Computed properties of CaMg2Cu2 (I4/mmm)

The starting structure is a calculated one from the Alexandria database (agm002931017).

How was it computed?
Structure relaxed by r2SCAN in our DFT code. Relaxed separately: PBEsol (our DFT code) and the machine-learned potential PET-MAD-S 1.6.

Computing times, on virtual CPUs of a shared AMD EPYC server
Method | k-points | One run
r2SCAN (our DFT code) | 9×9×9 | 30 s on 1 CPU
r2SCAN (VASP) | 9×9×9 | not given
PBEsol (our DFT code) | 9×9×9 | 24 s on 1 CPU
r2SCAN+D3(BJ)-ATM (our DFT code) | 9×9×9 | 20 s on 1 CPU
OFR2 (VASP) | 9×9×9 | not given
HSE06 (our DFT code) | 9×9×9 | 38 s on 8 CPUs
PET-MAD-S 1.6 | n/a | under 1 s on 1 CPU
One run is the wall time to compute the 5-atom cell from scratch, at fixed geometry with those k-points, plus any analysis of its bands, orbitals and charges, which differs between methods.

The density of states is a broadened average over interpolated bands, and can be 20% or more from the value at the Fermi level itself.

Where are the atoms?
The crystal is tetragonal (I4/mmm). Its primitive cell in POSCAR format:
CaMg2Cu2
1.0
0 -4.1929 0
-4.1929 0 0
2.0965 -2.0965 -5.8123
Mg Ca Cu
2 1 2
Direct
0.75 0.75 0.5
0.25 0.25 0.5
0 0 0
0.3981 0.6019 0.2037
0.6019 0.3981 0.7963

What does the calculation predict?
Property | Method and value
Formation energy (eV/atom) | r2SCAN gives −0.063, PBEsol gives −0.056, PET-MAD-S 1.6 gives −0.075
Volume per atom (Å³) | r2SCAN gives 20.44, PBEsol gives 20.06, PET-MAD-S 1.6 gives 20.45
Bulk modulus (GPa) | PBEsol gives 52, PET-MAD-S 1.6 gives 49
Density of states at E_F (states/eV per atom) | r2SCAN gives 0.45, PBEsol gives 0.48
Shear modulus (GPa) | PBEsol gives 22, PET-MAD-S 1.6 gives 22
Debye temperature from elasticity (K) | PBEsol gives 302, PET-MAD-S 1.6 gives 302
Highest phonon at Γ (cm⁻¹) | PBEsol gives 298, PET-MAD-S 1.6 gives 294

It has no band gap in r2SCAN. It has none in HSE06 either.

What is known of its stability?
At 0 K, PBEsol finds no imaginary vibration at the zone centre.